Relaxed structures: HfTiN2

One point defect at a time was put into HfTiN2: N vacancy (next to 4 Hf and 2 Ti); Hf vacancy; N interstitial. The perfect cell has 32 atoms. Its lattice was held, and the atoms relaxed.

HfTiN2 (P4/mmm), relaxed in r2SCAN (VASP):
{"group": "P4/mmm", "cell": {"a": 3.112, "c": 4.393}, "sites": [["Hf", "1a", 0, 0, 0], ["N", "1b", 0, 0, 0.5], ["N", "1c", 0.5, 0.5, 0], ["Ti", "1d", 0.5, 0.5, 0.5]]}

A neutral N vacancy (next to 4 Hf and 2 Ti) in HfTiN2 (P4/mmm), 32-atom cell, relaxed in r2SCAN (VASP):
{"group": "I4/mmm", "cell": {"a": 8.802, "c": 8.786}, "sites": [["Hf", "8i", 0, 0.251, 0], ["Hf", "8j", 0, 0.2498, 0.5], ["N", "2b", 0, 0, 0.5], ["N", "4c", 0, 0.5, 0], ["N", "8h", 0.249, 0.249, 0.5], ["N", "16n", 0, 0.2512, 0.2509], ["Ti", "4d", 0, 0.5, 0.25], ["Ti", "4e", 0, 0, 0.2512], ["Ti", "8f", 0.25, 0.25, 0.25]]}

A neutral N vacancy (next to 4 Hf and 2 Ti) in HfTiN2 (P4/mmm), 32-atom cell, relaxed in PBEsol (VASP):
{"group": "I4/mmm", "cell": {"a": 8.75, "c": 8.731}, "sites": [["Hf", "8i", 0, 0.253, 0], ["Hf", "8j", 0, 0.25, 0.5], ["N", "2b", 0, 0, 0.5], ["N", "4c", 0, 0.5, 0], ["N", "8h", 0.2499, 0.2499, 0.5], ["N", "16n", 0, 0.2498, 0.2502], ["Ti", "4d", 0, 0.5, 0.25], ["Ti", "4e", 0, 0, 0.2573], ["Ti", "8f", 0.25, 0.25, 0.25]]}

A neutral Hf vacancy in HfTiN2 (P4/mmm), 32-atom cell, relaxed in r2SCAN (VASP):
{"group": "I4/mmm", "cell": {"a": 8.802, "c": 8.786}, "sites": [["Hf", "2b", 0, 0, 0.5], ["Hf", "4c", 0, 0.5, 0], ["Hf", "8h", 0.2432, 0.2432, 0], ["N", "4d", 0, 0.5, 0.25], ["N", "4e", 0, 0, 0.2508], ["N", "8f", 0.25, 0.25, 0.25], ["N", "8i", 0, 0.2552, 0], ["N", "8j", 0, 0.2504, 0.5], ["Ti", "16n", 0, 0.2385, 0.2449]]}

A neutral N interstitial in HfTiN2 (P4/mmm), 32-atom cell, relaxed in r2SCAN (VASP):
{"group": "Fmmm", "cell": {"a": 8.786, "b": 12.448, "c": 12.448}, "sites": [["Hf", "8d", 0.25, 0, 0.25], ["Hf", "8e", 0.25, 0.25, 0], ["Hf", "8f", 0.25, 0.25, 0.25], ["Hf", "8g", 0.2401, 0, 0], ["N", "4b", 0, 0, 0.5], ["N", "8c", 0, 0.25, 0.25], ["N", "8h", 0, 0.2475, 0], ["N", "8i", 0, 0, 0.0561], ["N", "8i", 0, 0, 0.2578], ["N", "32p", 0.2488, 0.1249, 0.3748], ["Ti", "16m", 0, 0.1267, 0.3775], ["Ti", "16m", 0, 0.1383, 0.134]]}
